Relaxed structures: ZrNi2Ga

The outermost plane of Ga on both faces of a (110) film of ZrNi2Ga was replaced by Al, Ge or In. The film has 16 atoms in its cell. They relaxed, at the in-plane lattice that an earlier step gave it.

A (110) film of ZrNi2Ga, about 8 Å thick, relaxed in PBEsol:
16
Lattice="4.266 0 0 0 6.033 0 0 0 19.3992" pbc="T T F"
Zr 2.133 3.016 6.311
Ga 2.133 0 6.541
Ni 0 1.394 6.654
Ni 0 4.639 6.654
Ni 2.133 1.659 8.435
Ni 2.133 4.374 8.435
Ga 0 3.016 8.586
Zr 0 0 8.73
Zr 2.133 3.016 10.669
Ga 2.133 0 10.814
Ni 0 1.357 10.965
Ni 0 4.676 10.965
Ni 2.133 1.622 12.745
Ni 2.133 4.41 12.745
Ga 0 3.016 12.858
Zr 0 0 13.089

A (110) film of ZrNi2Ga, about 8 Å thick, with Al for the outermost Ga, relaxed in PBEsol:
16
Lattice="4.266 0 0 0 6.033 0 0 0 19.7779" pbc="T T F"
Zr 2.133 3.016 6.488
Al 2.133 0 6.721
Ni 0 1.384 6.849
Ni 0 4.649 6.849
Ni 2.133 1.645 8.599
Ni 2.133 4.388 8.599
Ga 0 3.016 8.767
Zr 0 0 8.937
Zr 2.133 3.016 10.841
Ga 2.133 0 11.011
Ni 0 1.372 11.179
Ni 0 4.661 11.179
Ni 2.133 1.632 12.928
Ni 2.133 4.401 12.928
Al 0 3.016 13.057
Zr 0 0 13.29

A (110) film of ZrNi2Ga, about 8 Å thick, with Ge for the outermost Ga, relaxed in PBEsol:
16
Lattice="4.266 0 0 0 6.033 0 0 0 19.7779" pbc="T T F"
Zr 2.133 3.016 6.469
Ge 2.133 0 6.717
Ni 0 1.367 6.816
Ni 0 4.666 6.816
Ni 2.133 1.661 8.569
Ni 2.133 4.371 8.569
Ga 0 3.016 8.752
Zr 0 0 8.961
Zr 2.133 3.016 10.817
Ga 2.133 0 11.026
Ni 0 1.355 11.209
Ni 0 4.678 11.209
Ni 2.133 1.649 12.962
Ni 2.133 4.384 12.962
Ge 0 3.016 13.061
Zr 0 0 13.308

A (110) film of ZrNi2Ga, about 8 Å thick, with In for the outermost Ga, relaxed in PBEsol:
16
Lattice="4.266 0 0 0 6.033 0 0 0 19.7779" pbc="T T F"
In 2.133 0 6.484
Zr 2.133 3.016 6.53
Ni 0 1.543 6.858
Ni 0 4.49 6.858
Ni 2.133 1.642 8.702
Ni 2.133 4.391 8.702
Zr 0 0 8.861
Ga 0 3.016 8.871
Ga 2.133 0 10.907
Zr 2.133 3.016 10.917
Ni 0 1.374 11.076
Ni 0 4.659 11.076
Ni 2.133 1.473 12.92
Ni 2.133 4.56 12.92
Zr 0 0 13.248
In 0 3.016 13.294
